Relaxed structures: HfO2

Films of HfO2 with (100) faces were cut to different thicknesses. Each has the bulk's composition, and bare surfaces. The in-plane lattice was held at the bulk's, and all atoms relaxed.

The (100) surface of HfO2 (P42/nmc), 10.8 Å film, relaxed in PBE (VASP):
18
Lattice="3.5888 0 0 0 5.2286 0 0 0 21.972" pbc="T T F"
O 1.794 0.328 6.346
O 1.794 3.127 6.287
Hf 0 4.264 6.694
Hf 1.794 1.708 7.808
O 0 2.81 8.074
O 0 0.305 8.259
O 1.794 1.421 9.979
O 1.794 4.149 10.143
Hf 0 5.181 10.377
Hf 1.794 2.662 11.595
O 0 3.694 11.829
O 0 1.193 11.993
O 1.794 2.309 13.713
O 1.794 5.033 13.898
Hf 0 0.907 14.164
Hf 1.794 3.579 15.278
O 0 2.287 15.626
O 0 4.716 15.685
